Relaxed structures: Fe2PtPdNi2

Shear strain was applied to Fe2PtPdNi2 between [001] and [010]. The strain is the decrease of the right angle between them, in hundredths of a radian. Indices refer to the conventional cell of the ordered crystal (P2/m). Only the atoms relaxed in the strained cells.

Fe2PtPdNi2 (P2/m), spin-polarized, relaxed in PBE (VASP):
{"group": "P2/m", "cell": {"a": 4.627, "b": 2.668, "c": 6.331, "beta": 90.5}, "sites": [["Fe", "2m", 0.3243, 0, 0.85], ["Ni", "2n", 0.1714, 0.5, 0.1574], ["Pd", "1h", 0.5, 0.5, 0.5], ["Pt", "1c", 0, 0, 0.5]]}

Fe2PtPdNi2 (P2/m), +0.75% shear strain between [001] and [010], spin-polarized, relaxed in PBE (VASP):
{"group": "P-1", "cell": {"a": 2.668, "b": 4.627, "c": 6.331, "alpha": 89.5, "beta": 89.57, "gamma": 90.0}, "sites": [["Fe", "2i", 0.0002, 0.3243, 0.15], ["Ni", "2i", 0.4998, 0.8286, 0.1574], ["Pd", "1h", 0.5, 0.5, 0.5], ["Pt", "1b", 0, 0, 0.5]]}

Fe2PtPdNi2 (P2/m), +1.5% shear strain between [001] and [010], spin-polarized, relaxed in PBE (VASP):
{"group": "P-1", "cell": {"a": 2.668, "b": 4.627, "c": 6.331, "alpha": 89.5, "beta": 89.14, "gamma": 89.99}, "sites": [["Fe", "2i", 0.0004, 0.3243, 0.15], ["Ni", "2i", 0.4996, 0.8286, 0.1574], ["Pd", "1h", 0.5, 0.5, 0.5], ["Pt", "1b", 0, 0, 0.5]]}

Fe2PtPdNi2 (P2/m), +2.25% shear strain between [001] and [010], spin-polarized, relaxed in PBE (VASP):
{"group": "P-1", "cell": {"a": 2.668, "b": 4.627, "c": 6.331, "alpha": 89.5, "beta": 88.71, "gamma": 89.99}, "sites": [["Fe", "2i", 0.0005, 0.3244, 0.15], ["Ni", "2i", 0.4994, 0.8285, 0.1574], ["Pd", "1h", 0.5, 0.5, 0.5], ["Pt", "1b", 0, 0, 0.5]]}
